Ta2Si3C5 (P3m1)

Ta2Si3C5 was modelled from Ti2Si3C5 (P3m1; itself made from SiC by substitution) by replacing Ti by Ta.

How was it computed?
Structure relaxed by PBE in the program GPAW. Relaxed separately: the machine-learned potential MACE-MPA-0.

Computing times, on virtual CPUs of a shared server
Method | k-points | One run
PBE (GPAW) | 12×12×3 | 3.1 min on 4 CPUs
SCAN (VASP) | 12×12×3 | not given
MACE-MPA-0 | n/a | under 1 s on 1 CPU
One run is the wall time to compute the 10-atom cell from scratch, at fixed geometry with those k-points, plus any analysis of its bands, orbitals and charges, which differs between methods.

The density of states is a broadened average over interpolated bands, and can be 20% or more from the value at the Fermi level itself. The formation energy's elemental references include diamond-cubic C.

Where are the atoms?
data_Ta2Si3C5
_symmetry_space_group_name_H-M 'P3m1'
_symmetry_Int_Tables_number 156
_cell_length_a 3.209
_cell_length_b 3.209
_cell_length_c 13.543
_cell_angle_alpha 90
_cell_angle_beta 90
_cell_angle_gamma 120
loop_
_atom_site_label
_atom_site_fract_x
_atom_site_fract_y
_atom_site_fract_z
C1 0 0 0.926
C2 0.3333 0.6667 0.3718
C3 0.6667 0.3333 0.1478
C4 0 0 0.5561
C5 0.6667 0.3333 0.7426
Si1 0 0 0.413
Si2 0 0 0.7864
Si3 0.6667 0.3333 0.5997
Ta1 0.6667 0.3333 0.9948
Ta2 0.3333 0.6667 0.2117

What does the calculation predict?
Property | PBE | MACE-MPA-0
Formation energy (eV/atom) | −0.037 | −0.100
Volume per atom (Å³) | 12.08 | 11.94
Density of states at E_F (states/eV per atom) | 0.28 | n/a

It has no band gap in PBE, and the states at the Fermi level are mainly Ta d.

What is known of its stability?
At 0 K, MACE-MPA-0 finds a vibration that is very soft or unstable.